Relaxed structures: Ti4AlN3

Biaxial strain was applied to Ti4AlN3 in the (0001) plane. Positive strain is tensile. The atoms and the rest of the lattice relaxed, so that the only stress is the imposed one.

Ti4AlN3 (P63/mmc), +1% biaxial strain in the (0001) plane, relaxed in PBEsol (Quantum ESPRESSO):
{"group": "P6_3/mmc", "cell": {"a": 2.994, "c": 23.116}, "sites": [["Al", "2c", "1/3", "2/3", 0.25], ["N", "2a", 0, 0, 0], ["N", "4f", "1/3", "2/3", 0.6055], ["Ti", "4e", 0, 0, 0.1538], ["Ti", "4f", "1/3", "2/3", 0.0536]]}

Ti4AlN3 (P63/mmc), +2% biaxial strain in the (0001) plane, relaxed in PBEsol (Quantum ESPRESSO):
{"group": "P6_3/mmc", "cell": {"a": 3.024, "c": 22.984}, "sites": [["Al", "2c", "1/3", "2/3", 0.25], ["N", "2a", 0, 0, 0], ["N", "4f", "1/3", "2/3", 0.6055], ["Ti", "4e", 0, 0, 0.1535], ["Ti", "4f", "1/3", "2/3", 0.0535]]}

Ti4AlN3 (P63/mmc), +3% biaxial strain in the (0001) plane, relaxed in PBEsol (Quantum ESPRESSO):
{"group": "P6_3/mmc", "cell": {"a": 3.053, "c": 22.851}, "sites": [["Al", "2c", "1/3", "2/3", 0.25], ["N", "2a", 0, 0, 0], ["N", "4f", "1/3", "2/3", 0.6054], ["Ti", "4e", 0, 0, 0.1533], ["Ti", "4f", "1/3", "2/3", 0.0535]]}

Ti4AlN3 (P63/mmc), +3% biaxial strain in the (0001) plane, other dimensions held, relaxed in PBEsol (Quantum ESPRESSO):
{"group": "P6_3/mmc", "cell": {"a": 3.053, "c": 23.242}, "sites": [["Al", "2c", "1/3", "2/3", 0.25], ["N", "2a", 0, 0, 0], ["N", "4f", "1/3", "2/3", 0.6049], ["Ti", "4e", 0, 0, 0.1524], ["Ti", "4f", "1/3", "2/3", 0.0532]]}
